Relaxed structures: ScRh

In ScRh, every Sc atom was replaced by Mn or Ta. Each began in the structure of ScRh, and the atoms and the lattice relaxed within its symmetry.

ScRh (Pm-3m), relaxed in r2SCAN (VASP):
{"group": "Pm-3m", "cell": {"a": 3.216}, "sites": [["Rh", "1b", 0.5, 0.5, 0.5], ["Sc", "1a", 0, 0, 0]]}

ScRh (Pm-3m), relaxed in LDA (our DFT code):
{"group": "Pm-3m", "cell": {"a": 3.153}, "sites": [["Rh", "1b", 0.5, 0.5, 0.5], ["Sc", "1a", 0, 0, 0]]}

ScRh (Pm-3m), relaxed in LAK (VASP):
{"group": "Pm-3m", "cell": {"a": 3.261}, "sites": [["Rh", "1b", 0.5, 0.5, 0.5], ["Sc", "1a", 0, 0, 0]]}

MnRh (Pm-3m), spin-polarized, relaxed in r2SCAN (VASP):
{"group": "Pm-3m", "cell": {"a": 3.025}, "sites": [["Mn", "1a", 0, 0, 0], ["Rh", "1b", 0.5, 0.5, 0.5]]}

TaRh (Pm-3m), unstable to distortion according to a learned potential, relaxed in PBEsol (GPAW):
{"group": "Pm-3m", "cell": {"a": 3.163}, "sites": [["Rh", "1b", 0.5, 0.5, 0.5], ["Ta", "1a", 0, 0, 0]]}

TaRh (Pm-3m), unstable to distortion according to a learned potential, relaxed in LDA (our DFT code):
{"group": "Pm-3m", "cell": {"a": 3.134}, "sites": [["Rh", "1b", 0.5, 0.5, 0.5], ["Ta", "1a", 0, 0, 0]]}

TaRh (Pm-3m), unstable to distortion according to a learned potential, relaxed in LAK (VASP):
{"group": "Pm-3m", "cell": {"a": 3.217}, "sites": [["Rh", "1b", 0.5, 0.5, 0.5], ["Ta", "1a", 0, 0, 0]]}

TaRh (Pm-3m), held on the lattice of ScRh, relaxed in r2SCAN (VASP):
{"group": "Pm-3m", "cell": {"a": 3.217}, "sites": [["Rh", "1b", 0.5, 0.5, 0.5], ["Ta", "1a", 0, 0, 0]]}

TaRh (Pm-3m), held on the lattice of ScRh, relaxed in PBEsol (GPAW):
{"group": "Pm-3m", "cell": {"a": 3.191}, "sites": [["Rh", "1b", 0.5, 0.5, 0.5], ["Ta", "1a", 0, 0, 0]]}

TaRh (Pm-3m), held on the lattice of ScRh, relaxed in LDA (our DFT code):
{"group": "Pm-3m", "cell": {"a": 3.154}, "sites": [["Rh", "1b", 0.5, 0.5, 0.5], ["Ta", "1a", 0, 0, 0]]}
